Relaxed structures: Rb2PdN2O4Cl2

One point defect at a time was put into Rb2PdN2O4Cl2: N vacancy; N interstitial; Cu interstitial. The perfect cell has 44 atoms. Its lattice was held, and the atoms relaxed.

Rb2PdN2O4Cl2 (Cmce), relaxed in r2SCAN:
{"group": "Cmce", "cell": {"a": 15.176, "b": 7.639, "c": 7.778}, "sites": [["Cl", "8f", 0, 0.2147, 0.7857], ["N", "8d", 0.1332, 0, 0], ["O", "16g", 0.1742, 0.108, 0.0876], ["Pd", "4a", 0, 0, 0], ["Rb", "8d", 0.1366, 0, 0.5]]}

Rb2PdN2O4Cl2 (Cmce), relaxed in r2SCAN+D3(BJ):
{"group": "Cmce", "cell": {"a": 15.106, "b": 7.567, "c": 7.625}, "sites": [["Cl", "8f", 0, 0.217, 0.2175], ["N", "8d", 0.1339, 0, 0], ["O", "16g", 0.1751, 0.1041, 0.905], ["Pd", "4a", 0, 0, 0], ["Rb", "8d", 0.137, 0, 0.5]]}

A neutral Cu interstitial in Rb2PdN2O4Cl2 (Cmce), 44-atom cell, spin-polarized, relaxed in r2SCAN:
45
Lattice="-7.5881 -3.8196 0 0 7.6392 -7.7779 0 -7.6392 -7.7779" pbc="T T T"
O -2.772 -0.559 -14.644
Cl -0.076 -2.194 -13.294
O -4.87 -0.874 -12.547
O -2.73 -4.337 -12.442
N -5.406 0.127 -12.055
Rb -5.574 -3.855 -11.846
Rb -2.12 -0.273 -11.736
O -4.72 1.082 -11.68
Pd -0.088 -3.788 -11.554
N -2.108 -3.751 -11.547
O -5.015 -6.594 -11.361
O -2.732 -3.14 -10.671
O -2.274 3.325 -10.405
Cl -6.88 -1.478 -10.088
Cl -0.197 -5.413 -9.87
Cl -7.531 -5.373 -9.516
Cl -0.007 5.946 -9.402
Cu -1.173 1.704 -9.341
O -2.772 -7.47 -8.877
O -2.612 0.861 -8.509
N -2.156 -7.769 -7.853
Rb -5.627 -7.567 -7.864
Pd -0.151 -7.625 -7.791
O -4.938 -2.664 -7.752
Rb -2.13 -3.416 -7.673
N -2.089 -0.101 -7.698
N -5.719 3.933 -7.736
N -5.536 -3.747 -7.643
Pd -0.04 -0.006 -7.643
O -4.861 -4.78 -7.481
Rb -5.482 0.143 -7.47
Rb -2.287 4.017 -7.452
O -5.097 3.193 -6.959
O -2.782 -0.34 -6.687
Cl -0.278 -5.966 -6.116
Cl -0.113 1.732 -6.011
Cl -7.567 -5.839 -5.596
O -2.622 -3.57 -4.603
Pd -7.39 -7.541 -4
O -5.032 -1.046 -4.009
Rb -2.133 0.087 -3.956
Rb -5.567 -3.778 -3.772
N -5.649 0.003 -3.785
N -1.823 -3.861 -3.715
O -5.096 -2.928 -0.688

A neutral Cu interstitial in Rb2PdN2O4Cl2 (Cmce), 44-atom cell, spin-polarized, relaxed in r2SCAN+D3(BJ):
45
Lattice="-7.5529 -3.7834 0 0 7.5669 -7.6246 0 -7.5669 -7.6246" pbc="T T T"
O -2.768 -0.551 -14.325
Cl -0.069 -2.135 -13.046
O -4.836 -0.883 -12.292
O -2.729 -4.36 -12.182
N -5.37 0.127 -11.813
Rb -5.538 -3.81 -11.565
Rb -2.114 -0.274 -11.455
O -4.682 1.078 -11.436
Pd -0.082 -3.756 -11.336
N -2.104 -3.733 -11.32
O -4.97 -6.54 -11.079
O -2.727 -3.095 -10.462
O -2.29 3.301 -10.193
Cl -6.848 -1.452 -9.846
Cl -0.186 -5.396 -9.671
Cl -7.487 -5.37 -9.338
Cu -1.203 1.717 -9.154
Cl -0.015 5.888 -9.241
O -2.771 -7.357 -8.697
O -2.639 0.826 -8.367
N -2.152 -7.675 -7.682
Rb -5.596 -7.514 -7.703
Pd -0.146 -7.541 -7.627
O -4.907 -2.636 -7.617
N -2.098 -0.142 -7.572
N -5.677 3.902 -7.586
N -5.506 -3.716 -7.495
Rb -2.122 -3.418 -7.525
Pd -0.049 -0.018 -7.508
O -4.834 -4.747 -7.309
Rb -5.444 0.16 -7.316
Rb -2.28 4.022 -7.306
O -5.052 3.177 -6.799
O -2.781 -0.403 -6.56
Cl -0.272 -5.89 -5.948
Cl -0.135 1.745 -5.915
Cl -7.523 -5.763 -5.519
O -2.622 -3.494 -4.535
O -4.992 -1.029 -4.019
Pd -7.355 -7.458 -3.923
Rb -2.115 0.067 -3.879
Rb -5.533 -3.737 -3.732
N -5.607 0.002 -3.725
N -1.828 -3.8 -3.65
O -5.055 -2.906 -0.713
